Relaxed structures: Ta2Mo3CrN6

In Ta2Mo3CrN6, a fraction x of the Mo atoms was replaced by W. Every composition used one cell of 12 atoms with 3 of these sites, and the atoms and the lattice relaxed.

Ta2Mo3CrN6 (C2/m), relaxed in PBEsol (VASP):
{"group": "C2/m", "cell": {"a": 14.671, "b": 2.848, "c": 5.63, "beta": 90.03}, "sites": [["Cr", "2c", 0, 0, 0.5], ["Mo", "2a", 0, 0, 0], ["Mo", "4i", 0.165, 0.5, 0.0009], ["N", "4i", 0.0515, 0.5, 0.7424], ["N", "4i", 0.11, 0, 0.2514], ["N", "4i", 0.2226, 0, 0.7469], ["Ta", "4i", 0.1606, 0.5, 0.5013]]}

Ta2Mo2WCrN6 (Cm), relaxed in PBEsol (VASP):
{"group": "Cm", "cell": {"a": 14.674, "b": 2.843, "c": 5.653, "beta": 90.06}, "sites": [["Cr", "2a", 0.4997, 0.5, 0.4993], ["Mo", "2a", 0.3359, 0, 0.999], ["Mo", "2a", 0.4994, 0.5, 0.9998], ["N", "2a", 0.0524, 0.5, 0.7443], ["N", "2a", 0.1106, 0, 0.2497], ["N", "2a", 0.2221, 0, 0.7491], ["N", "2a", 0.2767, 0.5, 0.2514], ["N", "2a", 0.3899, 0.5, 0.7475], ["N", "2a", 0.4484, 0, 0.2596], ["Ta", "2a", 0.1608, 0.5, 0.5011], ["Ta", "2a", 0.3391, 0, 0.4986], ["W", "2a", 0.1652, 0.5, 0.0006]]}

Ta2MoW2CrN6 (C2/m), relaxed in PBEsol (VASP):
{"group": "C2/m", "cell": {"a": 14.672, "b": 2.84, "c": 5.676, "beta": 90.09}, "sites": [["Cr", "2c", 0, 0, 0.5], ["Mo", "2a", 0, 0, 0], ["N", "4i", 0.0524, 0.5, 0.7423], ["N", "4i", 0.1107, 0, 0.2509], ["N", "4i", 0.2227, 0, 0.7506], ["Ta", "4i", 0.1611, 0.5, 0.501], ["W", "4i", 0.1642, 0.5, 0.0006]]}

Ta2W3CrN6 (C2/m), relaxed in PBEsol (VASP):
{"group": "C2/m", "cell": {"a": 14.67, "b": 2.841, "c": 5.689, "beta": 90.02}, "sites": [["Cr", "2c", 0, 0, 0.5], ["N", "4i", 0.0521, 0.5, 0.2566], ["N", "4i", 0.1101, 0, 0.7489], ["N", "4i", 0.2226, 0, 0.2505], ["Ta", "4i", 0.1613, 0.5, 0.4988], ["W", "2a", 0, 0, 0], ["W", "4i", 0.165, 0.5, 0.9991]]}
